Relaxed structures: LaHg2

Films of LaHg2 with (11-20) faces were cut to different thicknesses. Each has the bulk's composition, and bare surfaces. The in-plane lattice was held at the bulk's, and all atoms relaxed.

The (11-20) surface of LaHg2 (P6/mmm), 5.0 Å film, relaxed in r2SCAN (VASP):
6
Lattice="8.6886 0 0 0 3.6739 0 0 0 15.5041" pbc="T T F"
Hg 1.551 1.837 6.264
Hg 7.138 1.837 6.264
La 4.344 0 6.998
La 0 0 8.506
Hg 2.794 1.837 9.24
Hg 5.895 1.837 9.24

The (11-20) surface of LaHg2 (P6/mmm), 5.0 Å film, relaxed in PBEsol (VASP):
6
Lattice="8.6748 0 0 0 3.4861 0 0 0 15.5041" pbc="T T F"
Hg 1.539 1.743 6.291
Hg 7.136 1.743 6.291
La 4.337 0 6.945
La 0 0 8.559
Hg 2.799 1.743 9.213
Hg 5.876 1.743 9.213

The (11-20) surface of LaHg2 (P6/mmm), 7.5 Å film, relaxed in r2SCAN (VASP):
9
Lattice="8.6886 0 0 0 3.6739 0 0 0 18.0083" pbc="T T F"
Hg 1.476 1.837 6.29
Hg 7.213 1.837 6.29
La 4.344 0 6.662
La 0 0 9.004
Hg 2.839 1.837 9.004
Hg 5.85 1.837 9.004
La 4.344 0 11.346
Hg 1.476 1.837 11.718
Hg 7.213 1.837 11.718

The (11-20) surface of LaHg2 (P6/mmm), 7.5 Å film, relaxed in PBEsol (VASP):
9
Lattice="8.6748 0 0 0 3.4861 0 0 0 18.0083" pbc="T T F"
Hg 1.463 1.743 6.343
Hg 7.212 1.743 6.343
La 4.337 0 6.652
La 0 0 9.004
Hg 2.85 1.743 9.004
Hg 5.825 1.743 9.004
La 4.337 0 11.356
Hg 1.463 1.743 11.665
Hg 7.212 1.743 11.665

The (11-20) surface of LaHg2 (P6/mmm), 10.0 Å film, relaxed in r2SCAN (VASP):
12
Lattice="8.6886 0 0 0 3.6739 0 0 0 20.5124" pbc="T T F"
Hg 1.5 1.837 6.24
Hg 7.188 1.837 6.24
La 4.344 0 6.688
La 0 0 8.854
Hg 2.881 1.837 9.02
Hg 5.808 1.837 9.02
Hg 1.463 1.837 11.492
Hg 7.225 1.837 11.492
La 4.344 0 11.659
La 0 0 13.825
Hg 2.844 1.837 14.273
Hg 5.845 1.837 14.273

The (11-20) surface of LaHg2 (P6/mmm), 10.0 Å film, relaxed in PBEsol (VASP):
12
Lattice="8.6748 0 0 0 3.4861 0 0 0 20.5124" pbc="T T F"
Hg 1.484 1.743 6.312
Hg 7.191 1.743 6.312
La 4.337 0 6.687
La 0 0 8.881
Hg 2.882 1.743 9.031
Hg 5.793 1.743 9.031
Hg 1.455 1.743 11.481
Hg 7.22 1.743 11.481
La 4.337 0 11.632
La 0 0 13.826
Hg 2.854 1.743 14.2
Hg 5.821 1.743 14.2

The (11-20) surface of LaHg2 (P6/mmm), 12.5 Å film, relaxed in r2SCAN (VASP):
15
Lattice="8.6886 0 0 0 3.6739 0 0 0 23.0165" pbc="T T F"
Hg 1.494 1.837 6.245
Hg 7.195 1.837 6.245
La 4.344 0 6.675
La 0 0 8.883
Hg 2.866 1.837 9.011
Hg 5.823 1.837 9.011
La 4.344 0 11.508
Hg 1.425 1.837 11.508
Hg 7.263 1.837 11.508
Hg 2.866 1.837 14.005
Hg 5.823 1.837 14.005
La 0 0 14.133
La 4.344 0 16.341
Hg 1.494 1.837 16.772
Hg 7.195 1.837 16.772
